Computed properties of Hf2Zr3Pb (P-6m2)

Hf2Zr3Pb was built from Hf2Zr3Ga (P-6m2; itself made from HfZr by substitution) by replacing Ga by Pb.

Method
Structure relaxed by PBEsol in the program VASP. Also run on that structure: rSCAN (VASP). Relaxed separately: the machine-learned potential PET-OMat-S.

Computing times, on virtual CPUs of a shared server
Method | k-points | One run
PBEsol (VASP) | 14×14×3 | 2.5 min on 1 CPU
rSCAN (VASP) | 14×14×3 | 5.1 min on 2 CPUs
PET-OMat-S | n/a | under 1 s on 1 CPU
One run is the wall time to compute the 6-atom cell from scratch, at fixed geometry with those k-points, plus any analysis of its bands, orbitals and charges, which differs between methods.

The density of states is a broadened average over interpolated bands, and can be 20% or more from the value at the Fermi level itself.

Structure
data_Hf2Zr3Pb
_symmetry_space_group_name_H-M 'P-6m2'
_symmetry_Int_Tables_number 187
_cell_length_a 3.231
_cell_length_b 3.231
_cell_length_c 15.05
_cell_angle_alpha 90
_cell_angle_beta 90
_cell_angle_gamma 120
loop_
_atom_site_label
_atom_site_fract_x
_atom_site_fract_y
_atom_site_fract_z
Pb1 0 0 0.5
Zr1 0.6667 0.3333 0
Zr2 0.6667 0.3333 0.3296
Hf1 0 0 0.1666

Stability
At 0 K, PET-OMat-S finds no imaginary vibration in a supercell of 24 atoms.

Properties
Formation energy (eV/atom): PBEsol gives −0.059, PET-OMat-S gives −0.028
Volume per atom (Å³): PBEsol gives 22.68, PET-OMat-S gives 23.59
Bulk modulus (GPa): PET-OMat-S gives 93
Density of states at E_F (states/eV per atom): PBEsol gives 0.76, rSCAN gives 0.68

It has no band gap in PBEsol, and the states at the Fermi level are mainly Zr d and Hf d.